Crystal record: V6IrCo (I4/mmm)

This crystal was built from Ti6IrCo (I4/mmm) by replacing Ti by V.

Method
The geometry is from r2SCAN (VASP, 500 eV cutoff) under symmetry constraints. Values from PBEsol (VASP) and the machine-learned potential MACE-MPA-0 follow a separate relaxation.

Computing times, on virtual CPUs of a shared AMD EPYC server
Method | k-points | One run
r2SCAN (VASP) | 9×9×9 | not given
PBEsol (VASP) | 9×9×9 | not given
MACE-MPA-0 | n/a | under 1 s on 1 CPU
PBEsol+DMFT (w2dynamics) | 8×8×8 | 20 min on 8 CPUs
One run is the wall time to compute the 8-atom cell from scratch, at fixed geometry with those k-points, plus any analysis of its bands, orbitals and charges, which differs between methods. DMFT's k-points and times are for primitive cells, which can have fewer atoms, and one run covers its bands and all the iterations of its loop.

r2SCAN tends to overstate a metal's moments. The density of states is a broadened average over interpolated bands, and can be 20% or more from the value at the Fermi level itself. The spins were started parallel, and another order may lie lower.

Structure
The crystal is tetragonal (I4/mmm). Its primitive cell in POSCAR format:
V6IrCo
1.0
-2.9631 0 2.9631
-2.9631 0 -2.9631
0 -5.9404 2.9631
V Co Ir
6 1 1
Direct
0.2499 0.7501 0.5003
0.7501 0.2499 0.4997
0.6274 0.8726 0.7452
0.3726 0.1274 0.2548
0.1274 0.3726 0.7452
0.8726 0.6274 0.2548
0 0 0
0.5 0.5 0

Properties
Property | r2SCAN | PBEsol | MACE-MPA-0
Formation energy (eV/atom) | −0.287 | −0.248 | −0.245
Spin moment per atom (μB) | 0.20 | 0.10 | n/a
Volume per atom (Å³) | 13.04 | 12.66 | 13.15
Bulk modulus (GPa) | n/a | n/a | 235
Density of states at E_F (states/eV per atom) | 0.89 | 1.05 | n/a

It has no band gap in r2SCAN, and the states at the Fermi level are mainly V d. RPA@PBEsol in the program VASP has no result, as its orbitals don't keep the cell's spin state. Dynamical mean-field theory (PBEsol+DMFT in w2dynamics; U = 7.3 eV and J = 0.88 eV on Co d; U = 4.9 eV and J = 0.64 eV on V d) describes the paramagnet at 600 K. Such results depend on U and J. The paramagnet is a Fermi liquid. It has a mass enhancement of 1.4 and no large unscreened d moment.

Experiment
A sample of this composition has been made, with a cell that fits Pm-3n (Zegler et al., 1963).

Stability
At 0 K, MACE-MPA-0 finds no imaginary vibration in a supercell of 64 atoms.